Computed properties of FeAuNi2 (R-3m)

FeAuNi2 was built from FePtNi2 (R-3m; itself made from Ni3Fe by substitution) by replacing Pt by Au.

PBEsol: plane-wave DFT (VASP), gave the structure
SevenNet-0: machine-learned potential, relaxed for itself

Computing times, on virtual CPUs of a shared server
Method | k-points | One run
PBEsol (VASP) | 16×16×16 | 5.1 min on 2 CPUs
r2SCAN+rVV10 (VASP) | 16×16×16 | 19 min on 6 CPUs
SevenNet-0 | n/a | under 1 s on 1 CPU
One run is the wall time to compute the 4-atom cell from scratch, at fixed geometry with those k-points, plus any analysis of its bands, orbitals and charges, which differs between methods.

The plasma energy is the unscreened one, from the bands' slopes on the Fermi surface, which was sampled on a fine grid of its own, and not on the k-mesh. It is not the plasmon's energy, which is shifted by transitions between bands. Among metals that have been measured, Drude fits to optical data mostly come within 10% of such values for simple and noble metals. They are up to about 40% lower for transition metals and their compounds, and lower still for strongly correlated ones. The mean over directions is a root mean square. Spin-orbit coupling can matter with Au: in tests on metals with 5d elements, it lowered the plasma energy by 5% typically and 17% at most. Bulk FeAuNi2 was computed with parallel spins. At its relaxed geometry under PBEsol, the lower of two antiparallel starts ends within 15 meV per magnetic atom, so the true order is left open.

The crystal is trigonal (R-3m). Its primitive cell in POSCAR format:
FeAuNi2
1.0
-2.6538 0 0
1.3269 -2.2982 0
1.3269 0.7661 8.2603
Fe Ni Au
1 2 1
Direct
0 0 0
0.5142 0.2571 0.7713
0.4858 0.7429 0.2287
0 0.5 0.5

At 0 K, SevenNet-0 finds it unstable, with imaginary vibration in a supercell of 64 atoms (down to 56i cm⁻¹). In PBEsol it is unstable against its elements.

Property | Method and value
Formation energy (eV/atom) | PBEsol gives 0.122, SevenNet-0 gives 0.169
Spin moment per atom (μB) | PBEsol gives 0.99
Volume per atom (Å³) | PBEsol gives 12.60, SevenNet-0 gives 13.81
Drude plasma energy (mean over directions), in eV | PBEsol gives 6.24

It has no band gap in PBEsol, and the states at the Fermi level are mainly Ni d and Fe d.